Relaxed structures: Ba4Ta2O9

In Ba4Ta2O9, one Ta atom in 4 was replaced by Ti, Nb or Mo. All runs used one cell of 30 atoms, in which the atoms and the lattice relaxed.

Ti substituting for Ta in Ba4Ta2O9 (P63/m), 1 in 4, spin-polarized, relaxed in PBEsol:
30
Lattice="-3.0113 5.2157 0 -3.0113 -5.2157 0 0 0 16.4173" pbc="T T T"
O -1.804 0.551 1.766
O -4.643 1.287 1.766
O -2.586 3.378 1.766
Ba -3.011 -1.739 2.178
Ta -3.011 1.739 2.608
Ba 0 0 4.088
O -3.313 0.224 4.096
O -1.549 2.235 4.096
O -4.172 2.757 4.096
Ta -3.011 1.739 5.586
Ba -3.011 -1.739 5.99
O -1.808 0.549 6.429
O -4.644 1.291 6.429
O -2.582 3.376 6.429
Ba 0 0 8.225
O -3.436 -3.376 10.008
O -1.381 -1.288 10.008
O -4.217 -0.552 10.008
Ba -3.011 1.739 10.403
Ta -3.011 -1.739 10.876
O -1.845 -2.751 12.316
O -4.472 -2.242 12.316
O -2.717 -0.222 12.316
Ba 0 0 12.391
Ti -3.011 -1.739 13.845
Ba -3.011 1.739 14.233
O -3.406 -3.361 14.608
O -1.409 -1.269 14.608
O -4.22 -0.586 14.608
Ba 0 0 16.376

Nb substituting for Ta in Ba4Ta2O9 (P63/m), 1 in 4, relaxed in PBEsol:
30
Lattice="-3.0223 5.2348 0 -3.0223 -5.2348 0 0 0 16.4495" pbc="T T T"
Ba 0 0 0.006
O -1.824 0.545 1.782
O -4.66 1.307 1.782
O -2.582 3.382 1.782
Ba -3.022 -1.745 2.229
Ta -3.022 1.745 2.624
Ba 0 0 4.121
O -3.335 0.231 4.113
O -1.555 2.231 4.113
O -4.177 2.773 4.113
Ta -3.022 1.745 5.602
Ba -3.022 -1.745 6.012
O -1.823 0.546 6.442
O -4.66 1.306 6.442
O -2.584 3.383 6.442
Ba 0 0 8.233
O -3.458 -3.383 10.011
O -1.386 -1.303 10.011
O -4.223 -0.549 10.011
Ba -3.022 1.745 10.434
Ta -3.022 -1.745 10.863
O -1.863 -2.775 12.335
O -4.494 -2.234 12.335
O -2.71 -0.226 12.335
Ba 0 0 12.313
Nb -3.022 -1.745 13.847
Ba -3.022 1.745 14.194
O -3.46 -3.382 14.664
O -1.386 -1.305 14.664
O -4.221 -0.548 14.664

Mo substituting for Ta in Ba4Ta2O9 (P63/m), 1 in 4, spin-polarized, relaxed in PBEsol:
30
Lattice="-3.0177 5.2269 0 -3.0177 -5.2269 0 0 0 16.3737" pbc="T T T"
O -1.815 0.549 1.751
O -4.652 1.297 1.751
O -2.586 3.38 1.751
Ba -3.018 -1.742 2.184
Ta -3.018 1.742 2.596
Ba 0 0 4.091
O -3.325 0.228 4.082
O -1.553 2.233 4.082
O -4.175 2.766 4.082
Ta -3.018 1.742 5.572
Ba -3.018 -1.742 5.98
O -1.816 0.547 6.413
O -4.653 1.299 6.413
O -2.584 3.381 6.413
Ba 0 0 8.209
O -3.428 -3.38 9.999
O -1.394 -1.279 9.999
O -4.231 -0.568 9.999
Ba -3.018 1.742 10.39
Ta -3.018 -1.742 10.868
O -1.813 -2.789 12.311
O -4.527 -2.263 12.311
O -2.714 -0.175 12.311
Ba 0 0 12.255
Mo -3.018 -1.742 13.708
Ba -3.018 1.742 14.179
O -3.401 -3.343 14.581
O -1.44 -1.274 14.581
O -4.213 -0.61 14.581
Ba 0 0 16.351
